Relaxed structures: Ba2HgAsSb

Films of Ba2HgAsSb with (010) faces were cut to different thicknesses. Each has the bulk's composition, and bare surfaces. Indices refer to the conventional cell of the ordered crystal (P21/m). The in-plane lattice was held at the bulk's, and all atoms relaxed.

Ba2HgAsSb (P21/m), relaxed in r2SCAN:
{"group": "P2_1/m", "cell": {"a": 8.123, "b": 4.765, "c": 10.005, "beta": 106.47}, "sites": [["As", "2e", 0.1623, 0.25, 0.1752], ["Ba", "2e", 0.1901, 0.75, 0.3993], ["Ba", "2e", 0.232, 0.75, 0.9703], ["Hg", "2e", 0.4918, 0.25, 0.2649], ["Sb", "2e", 0.3041, 0.25, 0.6982]]}

The (010) surface of Ba2HgAsSb (P21/m), 4.7 Å film, relaxed in r2SCAN:
10
Lattice="10.004 -0.0802 0 -2.2412 7.8086 0 0 0 15.3573" pbc="T T F"
As 6.464 6.615 6.334
Ba 9.107 1.795 6.698
Hg 6.151 4.188 6.712
Ba 3.57 1.237 6.774
Sb 1.515 5.422 6.75
Sb 6.248 2.306 8.607
Hg 1.612 3.541 8.645
Ba 4.193 6.491 8.583
Ba -1.344 5.934 8.659
As 1.299 1.113 9.023

The (010) surface of Ba2HgAsSb (P21/m), 4.7 Å film, relaxed in PBEsol:
10
Lattice="9.7645 -0.0002 0 -2.1262 7.662 0 0 0 15.3573" pbc="T T F"
As 6.31 6.622 6.374
Ba 3.528 1.222 6.706
Ba 8.906 1.886 6.736
Hg 5.953 4.198 6.71
Sb 1.572 5.311 6.731
Sb 6.066 2.351 8.626
Hg 1.685 3.464 8.648
Ba -1.267 5.776 8.621
Ba 4.11 6.44 8.651
As 1.329 1.04 8.983

The (010) surface of Ba2HgAsSb (P21/m), 4.7 Å film, relaxed in HSE06:
10
Lattice="10.0241 -0.1124 0 -2.2704 7.8565 0 0 0 15.3573" pbc="T T F"
As 6.466 6.631 6.327
Ba 9.135 1.753 6.706
Hg 6.135 4.201 6.678
Ba 3.555 1.178 6.799
Sb 1.497 5.446 6.81
Sb 6.257 2.298 8.547
Ba 4.198 6.566 8.558
Hg 1.619 3.543 8.679
Ba -1.381 5.991 8.651
As 1.288 1.113 9.031

The (010) surface of Ba2HgAsSb (P21/m), 7.1 Å film, relaxed in r2SCAN:
15
Lattice="10.004 -0.0802 0 -2.2412 7.8086 0 0 0 17.7145" pbc="T T F"
Sb 2.386 3.996 6.208
Ba 4.538 1.229 6.423
Ba -0.537 2.146 6.638
As 5.419 7.388 6.625
Hg 5.099 4.813 6.67
As 2.461 0.273 8.857
Hg 2.326 2.911 8.857
Sb 6.537 2.948 8.857
Ba 7.519 6.246 8.857
Ba 2.947 6.285 8.857
Hg 5.099 4.813 11.044
Ba -0.537 2.146 11.077
As 5.419 7.388 11.09
Ba 4.538 1.229 11.292
Sb 2.386 3.996 11.506

The (010) surface of Ba2HgAsSb (P21/m), 7.1 Å film, relaxed in PBEsol:
15
Lattice="9.7645 -0.0002 0 -2.1262 7.662 0 0 0 17.7145" pbc="T T F"
Sb 2.329 4.092 6.227
Ba 4.349 1.256 6.416
Ba -0.382 1.99 6.733
As 5.369 7.259 6.706
Hg 5.056 4.678 6.82
As 2.211 0.45 8.857
Sb 6.366 2.747 8.857
Hg 2.315 3.089 8.857
Ba 7.456 6.049 8.857
Ba 2.936 6.406 8.857
Hg 5.056 4.678 10.895
Ba -0.382 1.99 10.981
As 5.369 7.259 11.009
Ba 4.349 1.256 11.298
Sb 2.329 4.092 11.487

The (010) surface of Ba2HgAsSb (P21/m), 9.4 Å film, relaxed in r2SCAN:
20
Lattice="10.004 -0.0802 0 -2.2412 7.8086 0 0 0 20.0718" pbc="T T F"
As 6.488 6.679 6.254
Sb 1.508 4.9 6.602
Ba 3.458 1.925 6.663
Ba 9.273 1.89 6.688
Hg 6.318 4.295 6.775
Sb 6.33 2.249 8.616
Ba 4.096 6.448 8.552
Ba -1.294 6.09 8.716
As 1.513 1.257 9.052
Hg 1.588 3.849 9.157
Hg 6.175 3.879 10.914
As 6.25 6.471 11.02
Ba 9.057 1.639 11.355
Ba 3.667 1.281 11.52
Sb 1.433 5.48 11.456
Hg 1.445 3.434 13.296
Ba -1.51 5.839 13.383
Ba 4.305 5.803 13.409
Sb 6.255 2.829 13.469
As 1.275 1.049 13.818

The (010) surface of Ba2HgAsSb (P21/m), 9.4 Å film, relaxed in PBEsol:
20
Lattice="9.7645 -0.0002 0 -2.1262 7.662 0 0 0 20.0718" pbc="T T F"
As 6.331 6.653 6.325
Sb 1.536 4.793 6.622
Ba 3.414 1.838 6.673
Ba 9.049 1.944 6.728
Hg 6.12 4.262 6.805
Ba 3.993 6.368 8.617
Sb 6.177 2.254 8.675
Ba -1.243 5.922 8.727
As 1.498 1.178 9.049
Hg 1.617 3.744 9.164
Hg 6.021 3.918 10.908
As 6.141 6.484 11.022
Ba 8.881 1.739 11.345
Sb 1.461 5.408 11.397
Ba 3.645 1.293 11.455
Hg 1.519 3.4 13.267
Ba -1.411 5.717 13.344
Ba 4.224 5.823 13.399
Sb 6.102 2.869 13.45
As 1.307 1.009 13.747

The (010) surface of Ba2HgAsSb (P21/m), 9.4 Å film, relaxed in HSE06:
20
Lattice="10.0241 -0.1124 0 -2.2704 7.8565 0 0 0 20.0718" pbc="T T F"
As 6.53 6.722 6.243
Ba 9.333 1.869 6.716
Ba 3.44 1.977 6.71
Hg 6.364 4.333 6.745
Sb 1.506 4.914 6.657
Sb 6.364 2.26 8.544
Ba 4.112 6.525 8.484
Ba -1.294 6.171 8.709
As 1.528 1.285 9.102
Hg 1.591 3.883 9.221
Hg 6.163 3.861 10.851
As 6.225 6.459 10.97
Ba 9.047 1.573 11.363
Sb 1.39 5.484 11.528
Ba 3.642 1.219 11.587
Hg 1.389 3.411 13.327
Sb 6.248 2.83 13.415
Ba 4.313 5.767 13.362
Ba -1.579 5.875 13.355
As 1.224 1.022 13.829
